Computed properties of CuCo2BiO4 (C2/m)

The starting structure is that of PdCoO2 (R-3m), with Pd replaced by equal parts of Cu and Bi in one ordered arrangement.

How was it computed?
We optimised the atoms and lattice with plane-wave PBEsol in VASP, keeping the symmetry. We then ran PBE+U (GPAW; U = 3.3 eV on Co 3d, U = 5.0 eV on Cu 3d) on the result. For comparison we relaxed it with the machine-learned potential MACE-MPA-0.

Computing times, on virtual CPUs of a shared Intel Xeon (Granite Rapids) server
Method | k-points | One run
PBEsol (VASP) | 12×7×6 | not given
r2SCAN (our DFT code) | 12×7×6 | 2.2 min on 2 CPUs
MACE-MPA-0 | n/a | under 1 s on 1 CPU
One run is the wall time to compute the 8-atom cell from scratch, at fixed geometry with those k-points, plus any analysis of its bands, orbitals and charges, which differs between methods.

The density of states is a broadened average over interpolated bands, and can be 20% or more from the value at the Fermi level itself. The orbitals' densities at the program's own Fermi level add up to more than the PBEsol density of states. Two such values in three are over 10% too low, and some by half. The properties listed below are for a state with no moment on Co.

Where are the atoms?
The crystal is monoclinic (C2/m). Its primitive cell in POSCAR format:
CuCo2BiO4
1.0
-0.0001 2.9301 0
0.6768 0 -4.7919
-6.3815 -1.4648 -0.0568
O Co Cu Bi
4 2 1 1
Direct
0.672 0.5571 0.3439
0.8207 0.9341 0.6414
0.1793 0.0659 0.3586
0.328 0.4429 0.6561
0.2478 0.7452 0.4956
0.7522 0.2548 0.5044
0.5 0.5 0
0 0 0

What is known of its stability?
At 0 K, PBEsol in our DFT code finds no imaginary vibration at the zone centre, though MACE-MPA-0 finds it unstable, with imaginary vibration at the zone centre (down to 35i cm⁻¹).

What does the calculation predict?
Property | Method and value
Formation energy (eV/atom) | PBEsol gives −0.893
Volume per atom (Å³) | PBEsol gives 11.21, MACE-MPA-0 gives 12.17
Bulk modulus (GPa) | MACE-MPA-0 gives 99
Density of states at E_F (states/eV per atom) | PBEsol gives 0.36, PBE+U gives 0.26
Shear modulus (GPa) | MACE-MPA-0 gives 37
Debye temperature from elasticity (K) | MACE-MPA-0 gives 319

It has no band gap in PBEsol.